Relaxed structures: HfPd3

In HfPd3, one Hf atom in 8 was replaced by Ti or Zr. All runs used one cell of 32 atoms, in which the atoms and the lattice relaxed.

HfPd3 (Pm-3m), relaxed in HSE06:
{"group": "Pm-3m", "cell": {"a": 3.982}, "sites": [["Hf", "1a", 0, 0, 0], ["Pd", "3c", 0, 0.5, 0.5]]}

Ti substituting for Hf in HfPd3 (Pm-3m), 1 in 8, spin-polarized, relaxed in r2SCAN:
{"group": "Pm-3m", "cell": {"a": 7.942}, "sites": [["Hf", "1b", 0.5, 0.5, 0.5], ["Hf", "3c", 0, 0.5, 0.5], ["Hf", "3d", 0, 0, 0.5], ["Pd", "12i", 0, 0.2486, 0.2486], ["Pd", "12j", 0.2498, 0.2498, 0.5], ["Ti", "1a", 0, 0, 0]]}

Ti substituting for Hf in HfPd3 (Pm-3m), 1 in 8, spin-polarized, relaxed in PBEsol:
{"group": "Pm-3m", "cell": {"a": 7.892}, "sites": [["Hf", "1b", 0.5, 0.5, 0.5], ["Hf", "3c", 0, 0.5, 0.5], ["Hf", "3d", 0, 0, 0.5], ["Pd", "12i", 0, 0.2483, 0.2483], ["Pd", "12j", 0.2498, 0.2498, 0.5], ["Ti", "1a", 0, 0, 0]]}

Ti substituting for Hf in HfPd3 (Pm-3m), 1 in 8, spin-polarized, relaxed in HSE06:
{"group": "Pm-3m", "cell": {"a": 7.945}, "sites": [["Hf", "1b", 0.5, 0.5, 0.5], ["Hf", "3c", 0, 0.5, 0.5], ["Hf", "3d", 0, 0, 0.5], ["Pd", "12i", 0, 0.2492, 0.2492], ["Pd", "12j", 0.2501, 0.2501, 0.5], ["Ti", "1a", 0, 0, 0]]}

Zr substituting for Hf in HfPd3 (Pm-3m), 1 in 8, relaxed in r2SCAN:
{"group": "Pm-3m", "cell": {"a": 7.967}, "sites": [["Hf", "1b", 0.5, 0.5, 0.5], ["Hf", "3c", 0, 0.5, 0.5], ["Hf", "3d", 0, 0, 0.5], ["Pd", "12i", 0, 0.2505, 0.2505], ["Pd", "12j", 0.2501, 0.2501, 0.5], ["Zr", "1a", 0, 0, 0]]}

Zr substituting for Hf in HfPd3 (Pm-3m), 1 in 8, relaxed in PBEsol:
{"group": "Pm-3m", "cell": {"a": 7.917}, "sites": [["Hf", "1b", 0.5, 0.5, 0.5], ["Hf", "3c", 0, 0.5, 0.5], ["Hf", "3d", 0, 0, 0.5], ["Pd", "12i", 0, 0.2503, 0.2503], ["Pd", "12j", 0.2501, 0.2501, 0.5], ["Zr", "1a", 0, 0, 0]]}

Zr substituting for Hf in HfPd3 (Pm-3m), 1 in 8, relaxed in HSE06:
{"group": "Pm-3m", "cell": {"a": 7.967}, "sites": [["Hf", "1b", 0.5, 0.5, 0.5], ["Hf", "3c", 0, 0.5, 0.5], ["Hf", "3d", 0, 0, 0.5], ["Pd", "12i", 0, 0.2502, 0.2502], ["Pd", "12j", 0.2501, 0.2501, 0.5], ["Zr", "1a", 0, 0, 0]]}
